Hexagonal BaReO3 from first principles

This crystal was built from SrReO3 (P63mc; itself made from BaMnO3 by substitution) by replacing Sr by Ba.

The geometry is from PBEsol (VASP, 520 eV cutoff) under symmetry constraints. Values from the machine-learned potential MACE-MPA-0 follow a separate relaxation.

Computing times, on virtual CPUs of a shared server
Method | k-points | One run
PBEsol (VASP) | 7×7×6 | 2.2 min on 1 CPU
MACE-MPA-0 | n/a | under 1 s on 1 CPU
One run is the wall time to compute the 10-atom cell from scratch, at fixed geometry with those k-points, plus any analysis of its bands, orbitals and charges, which differs between methods.

A machine-learned potential finds that this structure, once disturbed, distorts and gains at least 6 meV per atom. The density of states is a broadened average over interpolated bands, and can be 20% or more from the value at the Fermi level itself.

The crystal is hexagonal (P63mc). Its primitive cell in fractional coordinates:
a, b, c = 5.741, 5.741, 5.357 Å; α, β, γ = 90°, 90°, 120°
O 0.1518 0.8482 0.6959
O 0.1518 0.3037 0.6959
O 0.6963 0.8482 0.6959
O 0.8482 0.1518 0.1959
O 0.8482 0.6963 0.1959
O 0.3037 0.1518 0.1959
Ba 0.6667 0.3333 0.8098
Ba 0.3333 0.6667 0.3098
Re 0 0 0.4486
Re 0 0 0.9486

Property | PBEsol | MACE-MPA-0
Formation energy (eV/atom) | −1.985 | −2.101
Volume per atom (Å³) | 15.29 | 15.17
Bulk modulus (GPa) | n/a | 59
Density of states at E_F (states/eV per atom) | 0.47 | n/a

It has no band gap in PBEsol, and the states at the Fermi level are mainly Re d and O p.

At 0 K, MACE-MPA-0 finds it unstable, with imaginary vibration at the zone centre (down to 42i cm⁻¹).